Tetragonal LiBe2Ge2 from first principles

This crystal was modelled from CaBe2Ge2 (P4/nmm) by replacing Ca by Li.

The geometry is from LDA (VASP, 520 eV cutoff) under symmetry constraints. Values from the machine-learned potential PET-MAD-S 1.6 follow a separate relaxation.

Computing times, on virtual CPUs of a shared server
Method | k-points | One run
LDA (VASP) | 8×8×3 | 92 s on 1 CPU
r2SCAN+D3(BJ) (VASP) | 8×8×3 | 2.3 min on 1 CPU
PET-MAD-S 1.6 | n/a | under 1 s on 1 CPU
One run is the wall time to compute the 10-atom cell from scratch, at fixed geometry with those k-points, plus any analysis of its bands, orbitals and charges, which differs between methods.

The density of states is a broadened average over interpolated bands, and can be 20% or more from the value at the Fermi level itself. In a related crystal, the density of states at E_F still moved on a denser k-mesh.

The crystal is tetragonal (P4/nmm). Its primitive cell in extended XYZ format, in Å:
10
Lattice="3.7011 0 0 0 3.7011 0 0 0 10.0616" pbc="T T T"
Be 0 1.851 8.616
Be 1.851 0 1.445
Be 1.851 1.851 5.031
Be 0 0 5.031
Li 1.851 0 7.31
Li 0 1.851 2.752
Ge 1.851 1.851 0
Ge 0 0 0
Ge 1.851 0 3.634
Ge 0 1.851 6.428

Method | Formation energy (eV/atom) | Volume per atom (Å³) | Bulk modulus (GPa) | Density of states at E_F (states/eV per atom)
LDA | −0.032 | 13.78 | n/a | 0.20
PET-MAD-S 1.6 | −0.001 | 14.44 | 71 | n/a

It has no band gap in LDA, and the states at the Fermi level are mainly Ge p and Be p.

At 0 K, PET-MAD-S 1.6 finds no imaginary vibration in a supercell of 40 atoms.